Relaxed structures: Ag8In3Sn

In Ag8In3Sn, every Sn atom was replaced by Sb, Au or Bi. Each began in the structure of Ag8In3Sn, and the atoms and the lattice relaxed within its symmetry.

Ag8In3Sn (R3m), unstable to distortion according to a learned potential, relaxed in SG4 (VASP) (doubtful: the k-mesh, or the interpolation on it, may be too coarse):
{"group": "R3m", "cell": {"a": 5.49, "c": 26.771}, "sites": [["Ag", "3a", 0, 0, 0], ["Ag", "3a", 0, 0, 0.5], ["Ag", "9b", 0.0005, 0.5002, 0.7502], ["Ag", "9b", 0.1668, 0.3337, 0.5831], ["In", "3a", 0, 0, 0.188], ["In", "3a", 0, 0, 0.6861], ["In", "3a", 0, 0, 0.8117], ["Sn", "3a", 0, 0, 0.3136]]}

Ag8In3Sn (R3m), unstable to distortion according to a learned potential, relaxed in r2SCAN+SOC (our DFT code) (doubtful: the k-mesh, or the interpolation on it, may be too coarse):
{"group": "R3m", "cell": {"a": 5.554, "c": 27.071}, "sites": [["Ag", "3a", 0, 0, 0.5], ["Ag", "3a", 0, 0, 0.9999], ["Ag", "9b", 0.0006, 0.5003, 0.7504], ["Ag", "9b", 0.167, 0.3341, 0.583], ["In", "3a", 0, 0, 0.189], ["In", "3a", 0, 0, 0.3147], ["In", "3a", 0, 0, 0.8112], ["Sn", "3a", 0, 0, 0.6857]]}

Ag8In3Sn (R3m), unstable to distortion according to a learned potential, relaxed in HSEsol (our DFT code) (doubtful: the k-mesh, or the interpolation on it, may be too coarse):
{"group": "R3m", "cell": {"a": 5.503, "c": 26.8}, "sites": [["Ag", "3a", 0, 0, 0], ["Ag", "3a", 0, 0, 0.5], ["Ag", "9b", 0.0005, 0.5003, 0.7502], ["Ag", "9b", 0.1668, 0.3337, 0.5831], ["In", "3a", 0, 0, 0.1882], ["In", "3a", 0, 0, 0.6858], ["In", "3a", 0, 0, 0.8116], ["Sn", "3a", 0, 0, 0.3137]]}

Ag8In3Sb (R3m), unstable to distortion according to a learned potential, relaxed in PBEsol (our DFT code) (doubtful: the k-mesh, or the interpolation on it, may be too coarse):
{"group": "R3m", "cell": {"a": 5.485, "c": 26.936}, "sites": [["Ag", "3a", 0, 0, 0.4999], ["Ag", "3a", 0, 0, 0], ["Ag", "9b", 0.0006, 0.5003, 0.7503], ["Ag", "9b", 0.1669, 0.3337, 0.5828], ["In", "3a", 0, 0, 0.1876], ["In", "3a", 0, 0, 0.6876], ["In", "3a", 0, 0, 0.8116], ["Sb", "3a", 0, 0, 0.3132]]}

Ag8In3Sb (R3m), unstable to distortion according to a learned potential, relaxed in SG4 (VASP) (doubtful: the k-mesh, or the interpolation on it, may be too coarse):
{"group": "R3m", "cell": {"a": 5.481, "c": 26.9}, "sites": [["Ag", "3a", 0, 0, 0.4999], ["Ag", "3a", 0, 0, 0], ["Ag", "9b", 0.0005, 0.5003, 0.7502], ["Ag", "9b", 0.1668, 0.3336, 0.5829], ["In", "3a", 0, 0, 0.1875], ["In", "3a", 0, 0, 0.6876], ["In", "3a", 0, 0, 0.8118], ["Sb", "3a", 0, 0, 0.3131]]}

Ag8In3Sb (R3m), unstable to distortion according to a learned potential, relaxed in HSE06 (our DFT code) (doubtful: the k-mesh, or the interpolation on it, may be too coarse):
{"group": "R3m", "cell": {"a": 5.578, "c": 27.447}, "sites": [["Ag", "3a", 0, 0, 0.4999], ["Ag", "3a", 0, 0, 0], ["Ag", "9b", 0.0005, 0.5003, 0.7501], ["Ag", "9b", 0.1668, 0.3335, 0.5829], ["In", "3a", 0, 0, 0.188], ["In", "3a", 0, 0, 0.6872], ["In", "3a", 0, 0, 0.8112], ["Sb", "3a", 0, 0, 0.3137]]}

Ag8In3Sb (R3m), unstable to distortion according to a learned potential, relaxed in HSEsol (our DFT code) (doubtful: the k-mesh, or the interpolation on it, may be too coarse):
{"group": "R3m", "cell": {"a": 5.495, "c": 26.971}, "sites": [["Ag", "3a", 0, 0, 0.4999], ["Ag", "3a", 0, 0, 0], ["Ag", "9b", 0.0006, 0.5003, 0.7502], ["Ag", "9b", 0.1668, 0.3336, 0.5829], ["In", "3a", 0, 0, 0.1873], ["In", "3a", 0, 0, 0.6877], ["In", "3a", 0, 0, 0.8117], ["Sb", "3a", 0, 0, 0.3134]]}

Ag8In3Au (R3m), unstable to distortion according to a learned potential, relaxed in PBEsol (our DFT code) (doubtful: the k-mesh, or the interpolation on it, may be too coarse):
{"group": "R3m", "cell": {"a": 5.421, "c": 26.913}, "sites": [["Ag", "3a", 0, 0, 0.4992], ["Ag", "3a", 0, 0, 0.9996], ["Ag", "9b", 0.1667, 0.3334, 0.5835], ["Ag", "9b", 0.1671, 0.3342, 0.082], ["Au", "3a", 0, 0, 0.315], ["In", "3a", 0, 0, 0.2008], ["In", "3a", 0, 0, 0.6807], ["In", "3a", 0, 0, 0.8078]]}

Ag8In3Au (R3m), unstable to distortion according to a learned potential, relaxed in SG4 (VASP) (doubtful: the k-mesh, or the interpolation on it, may be too coarse):
{"group": "R3m", "cell": {"a": 5.415, "c": 26.878}, "sites": [["Ag", "3a", 0, 0, 0.0003], ["Ag", "3a", 0, 0, 0.5006], ["Ag", "9b", 0.0009, 0.5004, 0.2513], ["Ag", "9b", 0.1667, 0.3334, 0.083], ["Au", "3a", 0, 0, 0.6859], ["In", "3a", 0, 0, 0.1915], ["In", "3a", 0, 0, 0.3187], ["In", "3a", 0, 0, 0.8008]]}

Ag8In3Au (R3m), unstable to distortion according to a learned potential, relaxed in HSE06 (our DFT code) (doubtful: the k-mesh, or the interpolation on it, may be too coarse):
{"group": "R3m", "cell": {"a": 5.518, "c": 27.435}, "sites": [["Ag", "3a", 0, 0, 0.0003], ["Ag", "3a", 0, 0, 0.5008], ["Ag", "9b", 0.001, 0.5005, 0.2515], ["Ag", "9b", 0.1667, 0.3334, 0.0831], ["Au", "3a", 0, 0, 0.6861], ["In", "3a", 0, 0, 0.1921], ["In", "3a", 0, 0, 0.3194], ["In", "3a", 0, 0, 0.7984]]}

Ag8In3Au (R3m), unstable to distortion according to a learned potential, relaxed in HSEsol (our DFT code) (doubtful: the k-mesh, or the interpolation on it, may be too coarse):
{"group": "R3m", "cell": {"a": 5.426, "c": 26.979}, "sites": [["Ag", "3a", 0, 0, 0.0003], ["Ag", "3a", 0, 0, 0.5007], ["Ag", "9b", 0.001, 0.5005, 0.2514], ["Ag", "9b", 0.1667, 0.3334, 0.0831], ["Au", "3a", 0, 0, 0.6858], ["In", "3a", 0, 0, 0.1921], ["In", "3a", 0, 0, 0.3193], ["In", "3a", 0, 0, 0.7991]]}

Ag8In3Bi (R3m), relaxed in PBEsol (our DFT code) (doubtful: the k-mesh, or the interpolation on it, may be too coarse):
{"group": "R3m", "cell": {"a": 5.507, "c": 27.017}, "sites": [["Ag", "3a", 0, 0, 0.4999], ["Ag", "3a", 0, 0, 0], ["Ag", "9b", 0.0013, 0.5006, 0.7508], ["Ag", "9b", 0.1671, 0.3342, 0.5822], ["Bi", "3a", 0, 0, 0.3127], ["In", "3a", 0, 0, 0.1864], ["In", "3a", 0, 0, 0.6892], ["In", "3a", 0, 0, 0.8122]]}

Ag8In3Bi (R3m), relaxed in SG4 (VASP) (doubtful: the k-mesh, or the interpolation on it, may be too coarse):
{"group": "R3m", "cell": {"a": 5.504, "c": 26.994}, "sites": [["Ag", "3a", 0, 0, 0], ["Ag", "3a", 0, 0, 0.4999], ["Ag", "9b", 0.0012, 0.5006, 0.7508], ["Ag", "9b", 0.1671, 0.3342, 0.5823], ["Bi", "3a", 0, 0, 0.3127], ["In", "3a", 0, 0, 0.1864], ["In", "3a", 0, 0, 0.689], ["In", "3a", 0, 0, 0.8122]]}

Ag8In3Bi (R3m), relaxed in r2SCAN+SOC (our DFT code) (doubtful: the k-mesh, or the interpolation on it, may be too coarse):
{"group": "R3m", "cell": {"a": 5.575, "c": 27.372}, "sites": [["Ag", "3a", 0, 0, 0.0001], ["Ag", "3a", 0, 0, 0.5002], ["Ag", "9b", 0.0011, 0.5005, 0.7515], ["Ag", "9b", 0.1676, 0.3351, 0.5823], ["Bi", "3a", 0, 0, 0.6871], ["In", "3a", 0, 0, 0.1879], ["In", "3a", 0, 0, 0.3103], ["In", "3a", 0, 0, 0.8136]]}

Ag8In3Bi (R3m), relaxed in HSE06 (our DFT code) (doubtful: the k-mesh, or the interpolation on it, may be too coarse):
{"group": "R3m", "cell": {"a": 5.603, "c": 27.494}, "sites": [["Ag", "3a", 0, 0, 0.5001], ["Ag", "3a", 0, 0, 0], ["Ag", "9b", 0.0008, 0.5004, 0.751], ["Ag", "9b", 0.1673, 0.3345, 0.5827], ["Bi", "3a", 0, 0, 0.6871], ["In", "3a", 0, 0, 0.188], ["In", "3a", 0, 0, 0.3112], ["In", "3a", 0, 0, 0.8134]]}

Ag8In3Bi (R3m), relaxed in HSEsol (our DFT code) (doubtful: the k-mesh, or the interpolation on it, may be too coarse):
{"group": "R3m", "cell": {"a": 5.518, "c": 27.031}, "sites": [["Ag", "3a", 0, 0, 0], ["Ag", "3a", 0, 0, 0.5001], ["Ag", "9b", 0.0009, 0.5004, 0.7511], ["Ag", "9b", 0.1673, 0.3346, 0.5826], ["Bi", "3a", 0, 0, 0.6871], ["In", "3a", 0, 0, 0.1877], ["In", "3a", 0, 0, 0.3108], ["In", "3a", 0, 0, 0.8139]]}
